Crystal record: Nb3Ni4B7 (Cmcm)

The starting structure is that of Nb3Co4B7 (Cmcm), with Co replaced by Ni.

VASP relaxed the atoms and the lattice in PBE, with PBE PAW potentials (B, Ni_pv, Nb_pv), a 520 eV cutoff, Gaussian smearing of 0.1 eV and 8×3×8 k-points along the computed cell's own vectors. The spins are collinear and spin–orbit coupling is left out, so no moment has an orbital part. An atom's moment is the part within a sphere round it, so the atoms' moments needn't add up to the cell's.

Computing times, on virtual CPUs of a shared Intel Xeon server
Method | k-points | Work | Runs | Total CPU time
PBE (VASP) | 8×3×8 | 1 cell of 28 atoms, relaxed | 4 | 8.9 h
A total includes any relaxation, mostly from another method's geometry, and further runs for band edges, spin states, other properties or references, whose cells and meshes can differ.

The PBE formation energy is against the pure elements, each relaxed by the same method, and has no fitted corrections. In a test on known compounds, such values lay typically 0.05 eV per atom from measured enthalpies, and over 0.18 in one case of ten. It doesn't show whether the crystal is stable against other compounds.

The crystal is orthorhombic (Cmcm). Its 28-atom cell in POSCAR format:
Nb3Ni4B7
1.0
3.2462 0 0
0 0 8.9083
1.6231 -9.1645 0
B Ni Nb
14 8 6
Direct
0.0445 0.25 0.911
0.9555 0.75 0.089
0.1104 0.6461 0.7791
0.8896 0.3539 0.2209
0.8896 0.1461 0.2209
0.1104 0.8539 0.7791
0.2875 0.649 0.425
0.7125 0.351 0.575
0.7125 0.149 0.575
0.2875 0.851 0.425
0.0156 0.5916 0.9687
0.9844 0.4084 0.0313
0.9844 0.0916 0.0313
0.0156 0.9084 0.9687
0.4592 0.25 0.0816
0.5408 0.75 0.9184
0.1544 0.25 0.6912
0.8456 0.75 0.3088
0.1994 0.5025 0.6012
0.8006 0.4975 0.3988
0.8006 0.0025 0.3988
0.1994 0.9975 0.6012
0.3031 0.25 0.3937
0.6969 0.75 0.6063
0.4195 0.5533 0.161
0.5805 0.4467 0.839
0.5805 0.0533 0.839
0.4195 0.9467 0.161

Spin moments in μB, in the same order of atoms:
PBE: 0.00 0.00 0.00 0.00 0.00 0.00 0.00 0.00 0.00 0.00 0.00 0.00 0.00 0.00 0.00 0.00 0.00 0.00 0.00 0.00 0.00 0.00 0.00 0.00 0.00 0.00 0.00 0.00

Net spin moment of the 28-atom cell: PBE gives 0.00 μB
Formation energy: PBE gives −0.558 eV/atom
Volume: PBE gives 9.46 Å³ per atom

In PBE the state given has no atom with a moment of 0.1 μB or more, and no gap or one of under 0.1 eV. Its spins started with sizes of 1.5 μB on Ni. The crystal was first relaxed from a start with parallel spins, and two other patterns of signs were then tried at that geometry. Both ended with much the same moments as the first. An order that wasn't tried may lie lower. The relaxation kept the symmetry of the atoms and their starting spins. Any distortions of under 0.02 Å were then averaged out.